Computed properties of In4Te2SeS (I-4m2)

The starting structure is that of InTe (Fm-3m), with 1/4 of the Te replaced by Se and 1/4 of the Te replaced by S in one ordered arrangement.

Method
Structure relaxed by PBEsol in the program VASP. Relaxed separately: the machine-learned potential PET-MAD-S 1.6.

Computing times, on virtual CPUs of a shared server
Method | k-points | One run
PBEsol (VASP) | 8×8×8 | 4.2 min on 2 CPUs
PET-MAD-S 1.6 | n/a | under 1 s on 1 CPU
One run is the wall time to compute the 8-atom cell from scratch, at fixed geometry with those k-points, plus any analysis of its bands, orbitals and charges, which differs between methods.

A machine-learned potential finds that this structure, once disturbed, distorts and gains at least 5 meV per atom. The density of states is a broadened average over interpolated bands, and can be 20% or more from the value at the Fermi level itself. The formation energy's elemental references include the S8 molecule.

Properties
Method | Formation energy (eV/atom) | Volume per atom (Å³) | Density of states at E_F (states/eV per atom)
PBEsol | −0.340 | 26.35 | 0.42
PET-MAD-S 1.6 | −0.465 | 27.08 | n/a

It has no band gap in PBEsol.

Stability
At 0 K, PET-MAD-S 1.6 finds it unstable, with imaginary vibration at the zone centre (down to 68i cm⁻¹).

Structure
data_In4Te2SeS
_symmetry_space_group_name_H-M 'I-4m2'
_symmetry_Int_Tables_number 119
_cell_length_a 5.972
_cell_length_b 5.972
_cell_length_c 11.824
_cell_angle_alpha 90
_cell_angle_beta 90
_cell_angle_gamma 90
loop_
_atom_site_label
_atom_site_fract_x
_atom_site_fract_y
_atom_site_fract_z
S1 0 0 0.5
Se1 0.5 0 0.25
In1 0 0 0.268
In2 0.5 0 0.0095
Te1 0 0 0
Te2 0 0.5 0.25